W2Pd2AgAu (Imma)

This crystal was derived from WPtAg (P4/nmm) by replacing 50% of the Ag by Au in an ordered pattern, then replacing Pt by Pd.

The geometry is from r2SCAN (VASP, 450 eV cutoff) under symmetry constraints. Values from PBEsol (VASP) and the machine-learned potential MACE-MPA-0 follow a separate relaxation.

Computing times, on virtual CPUs of a shared Intel Xeon server
Method | k-points | One run
r2SCAN (VASP) | 8×8×8 | 5.3 min on 16 CPUs
PBEsol (VASP) | 8×8×8 | 2.1 min on 8 CPUs
OFR2 (VASP) | 8×8×8 | 4.9 min on 6 CPUs
MACE-MPA-0 | n/a | under 1 s on 1 CPU
One run is the wall time to compute the 12-atom cell from scratch, at fixed geometry with those k-points, plus any analysis of its bands, orbitals and charges, which differs between methods.

The density of states is a broadened average over interpolated bands, and can be 20% or more from the value at the Fermi level itself.

The crystal is orthorhombic (Imma). Its primitive cell in fractional coordinates:
a, b, c = 3.926, 3.925, 12.748 Å; α, β, γ = 98.86°, 98.86°, 90°
Au 0.9552 0.9552 0.4103
Au 0.0448 0.5448 0.5897
Ag 0.4561 0.4561 0.4122
Ag 0.5439 0.0439 0.5878
W 0.7935 0.7935 0.087
W 0.2933 0.2933 0.0866
W 0.7067 0.2067 0.9134
W 0.2065 0.7065 0.913
Pd 0.1304 0.1304 0.7608
Pd 0.6306 0.6306 0.7612
Pd 0.3694 0.8694 0.2388
Pd 0.8696 0.3696 0.2392

Property | r2SCAN | PBEsol | MACE-MPA-0
Formation energy (eV/atom) | −0.015 | −0.046 | −0.006
Volume per atom (Å³) | 15.98 | 15.57 | 16.36
Density of states within 0.4 eV of E_F (states/eV per atom) | 0.44 | 0.46 | n/a

It has no band gap in r2SCAN.

At 0 K, MACE-MPA-0 finds it unstable, with imaginary vibration at the zone centre (down to 33i cm⁻¹).